Relaxed structures: HfZr6N7

One point defect at a time was put into HfZr6N7: N vacancy (site 2 of 4); N vacancy (site 4 of 4); Zr vacancy (site 1 of 3). The perfect cell has 28 atoms. Its lattice was held, and the atoms relaxed.

A neutral N vacancy (site 2 of 4) in HfZr6N7 (C2/m), 28-atom cell, relaxed in r2SCAN:
27
Lattice="5.3711 1.6184 0.0016 0 6.4734 0 -0.9737 3.2367 9.6571" pbc="T T T"
Hf 0.055 3.268 0.012
Hf 0.038 6.445 0.017
N 1.438 1.613 0.685
N 1.42 4.864 0.683
Zr 2.924 3.231 1.397
Zr 2.931 6.481 1.359
N 4.411 4.863 2.048
N 4.403 8.084 2.056
Zr 0.497 1.618 2.74
Zr 0.484 4.855 2.751
N 1.938 3.236 3.457
N 1.947 6.475 3.453
Zr 3.415 4.854 4.132
Zr 3.416 8.092 4.131
N -0.481 4.856 4.825
N -0.484 8.09 4.827
Zr 0.977 3.236 5.543
Zr 0.973 6.474 5.552
N 2.445 4.846 6.199
N 2.454 8.101 6.19
Zr 3.914 6.477 6.873
Zr 3.896 9.705 6.914
N -0.014 3.229 7.606
N -0.025 6.479 7.606
Zr 1.429 4.827 8.27
Zr 1.442 8.118 8.263
N 2.981 9.709 8.988

A neutral N vacancy (site 2 of 4) in HfZr6N7 (C2/m), 28-atom cell, relaxed in PBEsol:
27
Lattice="5.331 1.6073 0.0007 0 6.4292 0 -0.968 3.2146 9.5891" pbc="T T T"
Hf 0.056 3.25 0.014
Hf 0.041 6.395 0.023
N 1.43 1.607 0.676
N 1.418 4.826 0.677
Zr 2.889 3.21 1.404
Zr 2.905 6.434 1.352
N 4.371 4.824 2.029
N 4.362 8.034 2.038
Zr 0.489 1.605 2.724
Zr 0.474 4.823 2.737
N 1.924 3.214 3.429
N 1.931 6.43 3.427
Zr 3.39 4.821 4.105
Zr 3.391 8.037 4.104
N -0.478 4.822 4.794
N -0.481 8.036 4.793
Zr 0.974 3.213 5.493
Zr 0.966 6.432 5.506
N 2.427 4.819 6.164
N 2.437 8.04 6.155
Zr 3.896 6.432 6.81
Zr 3.872 9.64 6.863
N -0.013 3.212 7.55
N -0.016 6.43 7.554
Zr 1.412 4.786 8.207
Zr 1.423 8.072 8.198
N 2.948 9.644 8.921

A neutral N vacancy (site 4 of 4) in HfZr6N7 (C2/m), 28-atom cell, relaxed in r2SCAN:
27
Lattice="5.3711 1.6184 0.0016 0 6.4734 0 -0.9737 3.2367 9.6571" pbc="T T T"
Hf 0 0 0
Hf 0 3.237 0
N 1.422 1.617 0.668
N 1.428 4.856 0.664
Zr 2.921 3.237 1.397
Zr 2.911 6.472 1.414
N 4.4 4.842 2.028
N 4.405 8.101 2.023
Zr 0.484 4.858 2.732
Zr 0.469 1.611 2.79
N 1.941 3.225 3.437
N 1.924 6.479 3.441
Zr 3.361 4.828 4.123
Zr 3.38 8.115 4.119
N -0.487 1.618 4.829
Zr 1.017 3.213 5.539
Zr 1.036 6.501 5.535
N 2.473 4.849 6.218
N 2.456 8.103 6.221
Zr 3.913 6.471 6.927
Zr 3.928 9.718 6.868
N -0.008 3.227 7.636
N -0.002 6.487 7.63
Zr 1.487 4.856 8.245
Zr 1.477 8.092 8.261
N 2.969 6.473 8.995
N 2.975 9.712 8.991

A neutral N vacancy (site 4 of 4) in HfZr6N7 (C2/m), 28-atom cell, relaxed in PBEsol:
27
Lattice="5.331 1.6073 0.0007 0 6.4292 0 -0.968 3.2146 9.5891" pbc="T T T"
Hf 0 0 0
Hf 0 3.215 0
N 1.419 1.606 0.667
N 1.425 4.822 0.665
Zr 2.905 3.213 1.378
Zr 2.892 6.43 1.395
N 4.366 4.816 2.028
N 4.374 8.041 2.022
Zr 0.493 4.824 2.698
Zr 0.472 1.601 2.765
N 1.926 3.21 3.417
N 1.919 6.43 3.422
Zr 3.334 4.787 4.091
Zr 3.35 8.069 4.083
N -0.484 1.607 4.795
Zr 1.013 3.182 5.506
Zr 1.029 6.464 5.498
N 2.444 4.822 6.168
N 2.437 8.042 6.173
Zr 3.891 9.65 6.825
Zr 3.87 6.427 6.892
N -0.011 3.211 7.568
N -0.003 6.435 7.562
Zr 1.471 4.821 8.195
Zr 1.458 8.038 8.212
N 2.938 6.429 8.925
N 2.944 9.645 8.923

A neutral Zr vacancy (site 1 of 3) in HfZr6N7 (C2/m), 28-atom cell, relaxed in r2SCAN:
27
Lattice="5.3711 1.6184 0.0016 0 6.4734 0 -0.9737 3.2367 9.6571" pbc="T T T"
N 1.453 4.854 0.628
N 1.443 1.612 0.658
Zr 2.913 3.237 1.421
Zr 2.945 6.47 1.374
N 4.406 4.856 2.044
N 4.408 8.09 2.042
Zr 0.506 4.855 2.724
Zr 0.466 1.621 2.778
N 1.925 3.235 3.498
N 1.93 6.484 3.463
Zr 3.364 4.885 4.211
Zr 3.404 8.066 4.213
N -0.475 4.874 4.745
N 4.857 9.693 4.837
Zr 0.846 3.265 5.534
Zr 0.963 6.449 5.585
N 2.363 4.784 6.188
N 2.356 8.162 6.18
Zr 3.902 9.71 6.892
N 0.084 3.169 7.648
N 0.079 6.541 7.639
Zr 1.493 4.874 8.217
Zr 1.598 8.066 8.262
N 2.999 9.722 8.983
N 2.957 6.46 9.066
Hf -0.959 3.265 9.574
Hf -0.919 6.444 9.58

A neutral Zr vacancy (site 1 of 3) in HfZr6N7 (C2/m), 28-atom cell, relaxed in PBEsol:
27
Lattice="5.331 1.6073 0.0007 0 6.4292 0 -0.968 3.2146 9.5891" pbc="T T T"
N 1.447 4.82 0.628
N 1.437 1.603 0.658
Zr 2.89 3.213 1.409
Zr 2.92 6.428 1.362
N 4.37 4.823 2.033
N 4.372 8.035 2.031
Zr 0.499 4.823 2.706
Zr 0.465 1.609 2.756
N 1.918 6.437 3.437
N 1.911 3.215 3.471
Zr 3.346 4.849 4.175
Zr 3.379 8.013 4.174
N -0.474 4.84 4.721
N 4.822 9.629 4.803
Zr 0.85 3.242 5.495
Zr 0.956 6.408 5.539
N 2.354 4.759 6.146
N 2.348 8.102 6.139
Zr 3.875 9.644 6.845
N 0.074 3.152 7.585
N 0.069 6.49 7.578
Zr 1.478 4.839 8.165
Zr 1.576 8.011 8.205
N 2.967 9.655 8.916
N 2.93 6.416 8.99
Hf -0.955 3.241 9.515
Hf -0.921 6.401 9.518
